Relaxed structures: InGaN2

Films of InGaN2 with (11-20) faces were cut to different thicknesses. Each has the bulk's composition, and bare surfaces. Indices refer to the conventional cell of the ordered crystal (P3m1). The in-plane lattice was held at the bulk's, and all atoms relaxed.

The (11-20) surface of InGaN2 (P3m1), 5.1 Å film, relaxed in PBE (VASP):
12
Lattice="5.562 0 0 0 5.886 0 0 0 16.3983" pbc="T T F"
N 3.648 4.976 6.371
In 2.71 3.107 6.541
N 0.629 2.937 6.576
Ga 5.439 4.663 6.779
N 0.63 0.002 8.199
In 2.841 0.017 8.199
Ga 0.035 1.934 8.199
N 3.623 1.997 8.199
Ga 5.439 4.663 9.619
N 0.629 2.937 9.822
In 2.71 3.107 9.857
N 3.648 4.976 10.027

The (11-20) surface of InGaN2 (P3m1), 6.8 Å film, relaxed in PBE (VASP):
16
Lattice="5.562 0 0 0 5.886 0 0 0 18.0974" pbc="T T F"
N 3.656 4.959 6.347
N 0.64 2.969 6.649
In 2.716 3.103 6.568
Ga 5.424 4.675 6.873
In 2.803 0.007 8.097
N 0.609 0.001 8.21
Ga 0.01 1.924 8.152
N 3.608 1.982 8.174
N 0.609 2.944 9.888
Ga 0.01 4.867 9.945
N 3.608 4.925 9.923
In 2.803 2.95 10.001
Ga 5.424 1.732 11.225
N 0.64 0.026 11.449
In 2.716 0.16 11.53
N 3.656 2.016 11.751

The (11-20) surface of InGaN2 (P3m1), 8.5 Å film, relaxed in PBE (VASP):
20
Lattice="5.562 0 0 0 5.886 0 0 0 19.7965" pbc="T T F"
N 3.661 4.967 6.329
In 2.717 3.109 6.529
N 0.645 2.969 6.671
Ga 5.42 4.67 6.879
In 2.805 0.002 8.094
N 3.609 1.974 8.13
N 0.606 0.005 8.241
Ga 0.01 1.94 8.207
N 0.577 2.918 9.898
In 2.785 2.934 9.898
N 3.587 4.932 9.898
Ga 5.554 4.881 9.898
N 0.606 0.005 11.556
Ga 0.01 1.94 11.589
In 2.805 0.002 11.703
N 3.609 1.974 11.667
Ga 5.42 4.67 12.917
N 0.645 2.969 13.125
In 2.717 3.109 13.267
N 3.661 4.967 13.467

The (11-20) surface of InGaN2 (P3m1), 10.2 Å film, relaxed in PBE (VASP):
24
Lattice="5.562 0 0 0 5.886 0 0 0 21.4957" pbc="T T F"
N 3.671 4.967 6.315
In 2.726 3.112 6.527
N 0.656 2.979 6.707
Ga 5.421 4.677 6.9
In 2.796 0.006 8.066
N 3.61 1.972 8.122
Ga 0.008 1.935 8.221
N 0.605 0.007 8.258
N 0.577 2.928 9.929
In 2.782 2.929 9.893
N 3.584 4.917 9.856
Ga 5.545 4.887 9.944
Ga 5.545 1.944 11.552
N 3.584 1.974 11.64
N 0.577 5.871 11.566
In 2.782 5.872 11.603
N 0.605 2.95 13.237
Ga 0.008 4.878 13.275
In 2.796 2.949 13.43
N 3.61 4.915 13.373
Ga 5.421 1.734 14.596
N 0.656 0.036 14.788
In 2.726 0.169 14.969
N 3.671 2.024 15.181
